Tetragonal Be2CdZnSe4 from first principles

Be2CdZnSe4 was built from Mg2CdZnSe4 (I-42m) by replacing Mg by Be.

How was it computed?
The geometry is from r2SCAN (VASP, 450 eV cutoff) under symmetry constraints. Single-point runs followed with the hybrid HSE06 (VASP). Values from PBEsol (Quantum ESPRESSO) and the machine-learned potential PET-OMat-S follow a separate relaxation.

Computing times, on virtual CPUs of a shared AMD EPYC server
Method | k-points | One run
r2SCAN (VASP) | 9×9×9 | not given
PBEsol (Quantum ESPRESSO) | 9×9×9 | 3.5 min on 8 CPUs
HSE06 (VASP) | 8×8×8 | not given
PET-OMat-S | n/a | under 1 s on 1 CPU
One run is the wall time to compute the 8-atom cell from scratch, at fixed geometry with those k-points, plus any analysis of its bands, orbitals and charges, which differs between methods. HSE06 (VASP) takes its exact exchange from every second k-point along each axis.

Where are the atoms?
data_Be2CdZnSe4
_symmetry_space_group_name_H-M 'I-42m'
_symmetry_Int_Tables_number 121
_cell_length_a 5.489
_cell_length_b 5.489
_cell_length_c 11.258
_cell_angle_alpha 90
_cell_angle_beta 90
_cell_angle_gamma 90
loop_
_atom_site_label
_atom_site_fract_x
_atom_site_fract_y
_atom_site_fract_z
Be1 0 0.5 0.25
Zn1 0 0 0.5
Se1 0.2635 0.2635 0.1433
Cd1 0 0 0

Be has 4 Se at 2.28 Å; Zn has 4 Se at 2.44 Å; Cd has 4 Se at 2.60 Å.

What does the calculation predict?
Property | Method and value
Band gap (eV) | r2SCAN gives 2.51, HSE06 gives 2.98, PBEsol gives 1.90
Formation energy (eV/atom) | r2SCAN gives −0.811, PBEsol gives −0.654, PET-OMat-S gives −0.678
Volume per atom (Å³) | r2SCAN gives 21.20, PBEsol gives 20.70, PET-OMat-S gives 21.67
Bulk modulus (GPa) | PET-OMat-S gives 60
Harmonic-mean electron mass (m_e) | r2SCAN gives 0.184
Harmonic-mean hole mass (m_e) | r2SCAN gives 0.35

In r2SCAN the gap is direct; the valence edge is mainly Se p.

What is known of its stability?
At 0 K, PET-OMat-S finds no imaginary vibration in a supercell of 64 atoms.